Relaxed structures: ScHf2Zn9

The outermost plane of Zn on both faces of a (100) film of ScHf2Zn9 was replaced by Ga, Ag or Hg. The film has 24 atoms in its cell. They relaxed, at the in-plane lattice that an earlier step gave it.

A (100) film of ScHf2Zn9, about 8 Å thick (on the ordered crystal's own axes), relaxed in PBEsol:
24
Lattice="8.6867 0 0 0 5.1334 0 0 0 19.9791" pbc="T T F"
Zn 1.085 0 6.572
Zn 7.621 1.344 6.583
Zn 7.621 3.79 6.583
Hf 4.847 2.567 6.897
Zn 3.435 0 7.021
Zn 5.83 0 7.772
Sc 1.547 2.567 8.003
Zn 8.258 0 8.703
Hf 6.922 2.567 9.064
Zn 2.063 0 9.243
Zn 4.234 1.285 9.28
Zn 4.234 3.848 9.28
Zn 0.36 1.282 10.699
Zn 2.532 2.567 10.736
Zn 0.36 3.852 10.699
Hf 6.359 0 10.915
Zn 5.023 2.567 11.276
Sc 3.048 0 11.976
Zn 7.451 2.567 12.207
Zn 1.159 2.567 12.958
Hf 8.434 0 13.082
Zn 5.66 1.223 13.396
Zn 3.509 2.567 13.407
Zn 5.66 3.911 13.396

A (100) film of ScHf2Zn9, about 8 Å thick (on the ordered crystal's own axes), with Ga for the outermost Zn, relaxed in PBEsol:
24
Lattice="8.6867 0 0 0 5.1334 0 0 0 19.8318" pbc="T T F"
Ga 1.17 0 6.424
Ga 7.692 1.356 6.393
Ga 7.692 3.777 6.393
Hf 5.065 2.567 6.713
Zn 3.532 0 6.937
Zn 5.937 0 7.744
Sc 1.498 2.567 7.867
Zn 8.303 0 8.666
Hf 6.949 2.567 9.026
Zn 4.245 1.307 9.129
Zn 4.245 3.827 9.129
Zn 2.091 0 9.202
Zn 2.503 2.567 10.63
Zn 0.349 1.26 10.703
Zn 0.349 3.873 10.703
Hf 6.332 0 10.806
Zn 4.979 2.567 11.166
Sc 3.096 0 11.964
Zn 7.344 2.567 12.088
Zn 1.063 2.567 12.895
Hf 8.216 0 13.119
Ga 5.589 1.211 13.439
Ga 3.424 2.567 13.407
Ga 5.589 3.923 13.439

A (100) film of ScHf2Zn9, about 8 Å thick (on the ordered crystal's own axes), with Ag for the outermost Zn, relaxed in PBEsol:
24
Lattice="8.6867 0 0 0 5.1334 0 0 0 19.8318" pbc="T T F"
Ag 1.171 0 6.304
Ag 7.447 1.305 6.323
Ag 7.447 3.828 6.323
Hf 4.755 2.567 6.859
Zn 3.537 0 6.968
Sc 1.552 2.567 7.84
Zn 5.826 0 7.894
Zn 8.296 0 8.504
Hf 6.855 2.567 9.008
Zn 2.089 0 9.144
Zn 4.225 1.295 9.314
Zn 4.225 3.839 9.314
Zn 0.369 1.272 10.518
Zn 0.369 3.862 10.518
Zn 2.505 2.567 10.688
Hf 6.426 0 10.824
Zn 4.985 2.567 11.328
Zn 7.455 2.567 11.938
Sc 3.043 0 11.992
Zn 1.058 2.567 12.864
Hf 8.526 0 12.972
Ag 5.834 1.262 13.509
Ag 3.423 2.567 13.528
Ag 5.834 3.872 13.509

A (100) film of ScHf2Zn9, about 8 Å thick (on the ordered crystal's own axes), with Hg for the outermost Zn, relaxed in PBEsol:
24
Lattice="8.6867 0 0 0 5.1334 0 0 0 19.8318" pbc="T T F"
Hg 7.355 1.29 5.939
Hg 7.355 3.844 5.939
Hg 1.25 0 6.018
Hf 4.792 2.567 6.867
Zn 3.533 0 7.035
Zn 5.875 0 7.901
Sc 1.615 2.567 7.943
Zn 8.307 0 8.495
Hf 6.921 2.567 9.017
Zn 2.068 0 9.153
Zn 4.225 1.294 9.292
Zn 4.225 3.839 9.292
Zn 0.37 1.272 10.54
Zn 0.37 3.861 10.54
Zn 2.527 2.567 10.679
Hf 6.36 0 10.815
Zn 4.975 2.567 11.336
Sc 2.979 0 11.888
Zn 7.406 2.567 11.931
Zn 1.062 2.567 12.796
Hf 8.489 0 12.965
Hg 3.345 2.567 13.813
Hg 5.926 1.277 13.893
Hg 5.926 3.856 13.893
